Relaxed structures: PtPdSi2

One point defect at a time was put into PtPdSi2: Si vacancy (site 1 of 2); Pd vacancy; Pt-on-Pd antisite. The perfect cell has 32 atoms. Its lattice was held, and the atoms relaxed.

PtPdSi2 (P21/m), relaxed in PBE (VASP):
{"group": "P2_1/m", "cell": {"a": 5.641, "b": 3.561, "c": 6.062, "beta": 90.13}, "sites": [["Pd", "2e", 0.4997, 0.75, 0.3094], ["Pt", "2e", 0.0005, 0.25, 0.8045], ["Si", "2e", 0.1775, 0.25, 0.4203], ["Si", "2e", 0.3184, 0.75, 0.9217]]}

A neutral Si vacancy (site 1 of 2) in PtPdSi2 (P21/m), 32-atom cell, relaxed in PBE (VASP):
31
Lattice="-5.6344 0 -6.0551 5.6483 0 -6.0681 5.6413 -7.1225 -0.0065" pbc="T T T"
Pt 0.011 -0.891 -10.938
Pd 2.857 -4.415 -10.277
Si 6.666 -6.232 -9.569
Si 1.02 -2.662 -9.573
Si 4.616 -4.483 -8.582
Si -1.026 -0.859 -8.576
Pd 2.784 -6.232 -7.968
Pd 8.515 -6.232 -7.944
Pd 2.823 -2.67 -7.921
Pt 5.663 -6.232 -7.293
Pt 0.007 -2.66 -7.257
Pt 5.648 -2.682 -7.264
Si 1.85 -4.496 -6.505
Si 7.426 -4.469 -6.548
Si 1.784 -0.873 -6.542
Si -3.791 -0.846 -6.498
Si 9.511 -6.232 -5.595
Si 3.857 -2.754 -5.584
Si -1.785 -2.588 -5.578
Pt 0.004 -4.451 -4.876
Pt 5.658 -4.411 -4.867
Pt 0.016 -0.931 -4.861
Pd 2.776 -4.449 -4.17
Pd -2.866 -0.893 -4.164
Pd 2.85 -0.927 -4.215
Si 6.623 -6.232 -3.57
Si 1.013 -2.68 -3.511
Si 4.647 -4.455 -2.592
Si -0.994 -0.886 -2.586
Pd 2.816 -2.672 -1.859
Pt 5.655 -6.232 -1.2

A neutral Pd vacancy in PtPdSi2 (P21/m), 32-atom cell, relaxed in PBE (VASP):
31
Lattice="-5.6344 0 -6.0551 5.6483 0 -6.0681 5.6413 -7.1225 -0.0065" pbc="T T T"
Pt -0.013 -0.895 -10.94
Pd 2.828 -4.43 -10.196
Si 6.683 -6.232 -9.558
Si 1.02 -2.656 -9.582
Si 4.639 -4.437 -8.621
Si -1.002 -0.904 -8.615
Pd 2.832 -6.232 -7.878
Pd 2.811 -2.527 -7.918
Pt 5.688 -6.232 -7.292
Pt -0.001 -2.675 -7.259
Pt 5.64 -2.667 -7.266
Si 7.51 -4.652 -6.583
Si 1.869 -0.69 -6.576
Si 1.802 -4.391 -6.534
Si -3.839 -0.951 -6.527
Si 9.347 -6.232 -5.811
Si 3.893 -6.232 -5.592
Si 3.851 -2.713 -5.565
Si -1.79 -2.629 -5.559
Pt 5.682 -4.459 -4.893
Pt -0.02 -4.447 -4.878
Pt 0.041 -0.883 -4.886
Pd 2.827 -4.576 -4.166
Pd -2.814 -0.766 -4.159
Pd 2.821 -0.912 -4.135
Si 6.672 -6.232 -3.497
Si 1.013 -2.686 -3.52
Si 4.626 -4.467 -2.528
Si -1.015 -0.875 -2.522
Pd 2.804 -2.815 -1.856
Pt 5.608 -6.232 -1.214

A neutral Pt-on-Pd antisite in PtPdSi2 (P21/m), 32-atom cell, relaxed in PBE (VASP):
32
Lattice="-5.6344 0 -6.0551 5.6483 0 -6.0681 5.6413 -7.1225 -0.0065" pbc="T T T"
Pt 0.018 -0.889 -10.932
Pd 2.833 -4.462 -10.268
Si 6.657 -6.232 -9.569
Si 1.011 -2.68 -9.578
Si 4.651 -4.452 -8.614
Si -0.99 -0.89 -8.608
Pd 2.829 -6.232 -7.958
Pt 8.461 -6.232 -7.927
Pd 2.831 -2.718 -7.944
Pt 5.653 -2.667 -7.255
Pt 5.626 -6.232 -7.243
Pt 0.011 -2.675 -7.249
Si 7.451 -4.427 -6.555
Si 1.807 -4.468 -6.532
Si -3.834 -0.874 -6.526
Si 1.81 -0.914 -6.548
Si 3.84 -6.232 -5.591
Si 9.505 -6.232 -5.591
Si -1.79 -2.677 -5.588
Si 3.851 -2.665 -5.595
Pt 0.011 -4.453 -4.87
Pt 5.643 -4.452 -4.886
Pt 0.002 -0.889 -4.88
Pd 2.826 -4.433 -4.183
Pd -2.816 -0.908 -4.176
Pd 2.826 -0.88 -4.206
Si 6.641 -6.232 -3.529
Si 1.004 -2.662 -3.516
Si 4.635 -4.461 -2.551
Si -1.006 -0.881 -2.544
Pd 2.825 -2.624 -1.883
Pt 5.663 -6.232 -1.181
